Relaxed structures: Cu6Hg3As4S12

In Cu6Hg3As4S12, one S atom in 12 (site 4 of 4) was replaced by O or P. All runs used one cell of 25 atoms, in which the atoms and the lattice relaxed.

O substituting for S (site 4 of 4) in Cu6Hg3As4S12 (R3), 1 in 12, relaxed in PBEsol:
25
Lattice="3.196 3.9051 6.7801 3.0931 -7.811 0.0472 3.0454 3.9279 -6.7246" pbc="T T T"
S 5.011 -2.675 -5.072
Hg 2.879 1.396 -4.164
S 5.398 1.335 -3.831
Cu 5.927 -3.199 -3.069
S 5.101 4.618 -3.051
O 2.529 2.769 -2.23
S 5.163 -1.542 -1.715
Cu 5.914 0.583 -1.685
As 2.92 -1.308 -1.377
Cu 5.989 4.308 -0.993
As 2.941 2.029 -0.702
S 5.229 2.269 -0.371
As 9.3 0.009 0.099
Cu 5.893 -1.828 0.381
S 5.064 5.86 0.405
S 5.444 -4.038 0.832
Hg 2.944 -4.342 1.112
Cu 5.933 1.309 1.525
As 2.878 -0.568 1.915
S 5.143 -0.684 2.165
Hg 2.97 2.944 3.079
S 5.514 2.868 3.18
Cu 5.436 -1.199 4.293
S 5.138 -3.269 4.913
S 5.212 0.46 5.688

P substituting for S (site 4 of 4) in Cu6Hg3As4S12 (R3), 1 in 12, spin-polarized, relaxed in PBEsol:
25
Lattice="3.0687 3.9662 6.8306 3.0906 -7.8878 -0.0359 3.0856 3.9109 -6.8064" pbc="T T T"
S 5.079 -2.692 -5.318
Hg 2.744 1.334 -4.004
S 5.39 1.255 -3.985
Cu 5.936 -3.084 -3.243
S 5.095 4.59 -3.157
P 5.034 -4.953 -2.422
S 5.18 -1.521 -1.751
Cu 5.862 0.633 -1.819
As 2.896 -1.387 -1.54
Cu 5.886 4.314 -1.043
As 2.837 1.999 -0.475
S 5.154 2.249 -0.448
As 6.159 7.842 0.013
Cu 5.869 -1.875 0.352
S 5.051 5.87 0.37
S 5.417 -4.08 0.854
Hg 2.875 -4.284 0.97
Cu 5.882 1.209 1.404
As 2.868 -0.627 1.903
S 5.146 -0.759 2.173
S 5.443 2.751 3.062
Hg 2.898 3.014 3.227
Cu 5.886 -1.242 4.292
S 5.038 -3.252 4.894
S 5.05 0.441 5.569
